Relaxed structures: LiSbF6

In LiSbF6, one Li atom in 4 was replaced by Zn or Hg. All runs used one cell of 32 atoms, in which the atoms and the lattice relaxed.

LiSbF6 (R-3), relaxed in r2SCAN+D4 (our DFT code):
{"group": "R-3", "cell": {"a": 5.016, "c": 13.601}, "sites": [["F", "18f", 0.0104, 0.3769, 0.2472], ["Li", "3a", 0, 0, 0], ["Sb", "3b", 0, 0, 0.5]]}

LiSbF6 (R-3), relaxed in WC (SIESTA):
{"group": "R-3", "cell": {"a": 5.083, "c": 13.914}, "sites": [["F", "18f", 0.0114, 0.6437, 0.2474], ["Li", "3a", 0, 0, 0], ["Sb", "3b", 0, 0, 0.5]]}

Zn substituting for Li in LiSbF6 (R-3), 1 in 4, spin-polarized, relaxed in r2SCAN (our DFT code) (doubtful):
{"group": "R-3", "cell": {"a": 10.261, "c": 13.789}, "sites": [["F", "18f", 0.0029, 0.1913, 0.7543], ["F", "18f", 0.0093, 0.6935, 0.7495], ["F", "18f", 0.018, 0.8496, 0.9141], ["F", "18f", 0.0239, 0.1614, 0.4205], ["Li", "9e", 0, 0.5, 0], ["Sb", "3b", 0, 0, 0.5], ["Sb", "9d", 0, 0.5, 0.5], ["Zn", "3a", 0, 0, 0]]}

Zn substituting for Li in LiSbF6 (R-3), 1 in 4, spin-polarized, relaxed in PBEsol (VASP):
{"group": "R-3", "cell": {"a": 10.451, "c": 13.778}, "sites": [["F", "18f", 0.0029, 0.196, 0.7542], ["F", "18f", 0.0092, 0.6983, 0.7491], ["F", "18f", 0.0227, 0.8543, 0.9145], ["F", "18f", 0.0284, 0.1614, 0.4201], ["Li", "9e", 0, 0.5, 0], ["Sb", "3b", 0, 0, 0.5], ["Sb", "9d", 0, 0.5, 0.5], ["Zn", "3a", 0, 0, 0]]}

Zn substituting for Li in LiSbF6 (R-3), 1 in 4, spin-polarized, relaxed in r2SCAN+D4 (our DFT code):
{"group": "R-3", "cell": {"a": 10.109, "c": 13.792}, "sites": [["F", "18f", 0.0027, 0.1869, 0.754], ["F", "18f", 0.0089, 0.6888, 0.7495], ["F", "18f", 0.0132, 0.8451, 0.9141], ["F", "18f", 0.0198, 0.162, 0.4204], ["Li", "9e", 0, 0.5, 0], ["Sb", "3b", 0, 0, 0.5], ["Sb", "9d", 0, 0.5, 0.5], ["Zn", "3a", 0, 0, 0]]}

Zn substituting for Li in LiSbF6 (R-3), 1 in 4, spin-polarized, relaxed in WC (SIESTA):
{"group": "R-3", "cell": {"a": 10.167, "c": 14.062}, "sites": [["F", "18f", 0.0027, 0.1809, 0.7533], ["F", "18f", 0.0075, 0.8409, 0.9153], ["F", "18f", 0.0077, 0.6822, 0.7498], ["F", "18f", 0.0122, 0.1616, 0.42], ["Li", "9e", 0, 0.5, 0], ["Sb", "3b", 0, 0, 0.5], ["Sb", "9d", 0, 0.5, 0.5], ["Zn", "3a", 0, 0, 0]]}

Hg substituting for Li in LiSbF6 (R-3), 1 in 4, spin-polarized, relaxed in r2SCAN (our DFT code) (doubtful):
{"group": "R-3", "cell": {"a": 10.431, "c": 14.439}, "sites": [["F", "18f", 0.0067, 0.2043, 0.7548], ["F", "18f", 0.007, 0.1801, 0.1172], ["F", "18f", 0.0122, 0.3802, 0.5949], ["F", "18f", 0.0528, 0.1672, 0.4239], ["Hg", "3a", 0, 0, 0], ["Li", "9e", 0, 0.5, 0], ["Sb", "3b", 0, 0, 0.5], ["Sb", "9d", 0, 0.5, 0.5]]}

Hg substituting for Li in LiSbF6 (R-3), 1 in 4, spin-polarized, relaxed in PBEsol (VASP):
{"group": "R-3", "cell": {"a": 10.559, "c": 14.362}, "sites": [["F", "18f", 0.0001, 0.6278, 0.405], ["F", "18f", 0.0005, 0.1737, 0.1093], ["F", "18f", 0.0029, 0.2021, 0.7576], ["F", "18f", 0.0523, 0.1663, 0.4231], ["Hg", "3a", 0, 0, 0], ["Li", "9e", 0, 0.5, 0], ["Sb", "3b", 0, 0, 0.5], ["Sb", "9d", 0, 0.5, 0.5]]}

Hg substituting for Li in LiSbF6 (R-3), 1 in 4, spin-polarized, relaxed in r2SCAN+D4 (our DFT code):
{"group": "R-3", "cell": {"a": 10.291, "c": 14.369}, "sites": [["F", "18f", 0.0069, 0.1973, 0.7547], ["F", "18f", 0.0108, 0.1872, 0.1144], ["F", "18f", 0.0137, 0.3782, 0.5946], ["F", "18f", 0.0476, 0.1681, 0.4237], ["Hg", "3a", 0, 0, 0], ["Li", "9e", 0, 0.5, 0], ["Sb", "3b", 0, 0, 0.5], ["Sb", "9d", 0, 0.5, 0.5]]}

Hg substituting for Li in LiSbF6 (R-3), 1 in 4, spin-polarized, relaxed in WC (SIESTA) (doubtful):
{"group": "R-3", "cell": {"a": 10.266, "c": 14.605}, "sites": [["F", "18f", 0.0036, 0.1858, 0.7548], ["F", "18f", 0.0055, 0.3613, 0.5908], ["F", "18f", 0.0081, 0.1792, 0.101], ["F", "18f", 0.0248, 0.1654, 0.4231], ["Hg", "3a", 0, 0, 0], ["Li", "9e", 0, 0.5, 0], ["Sb", "3b", 0, 0, 0.5], ["Sb", "9d", 0, 0.5, 0.5]]}
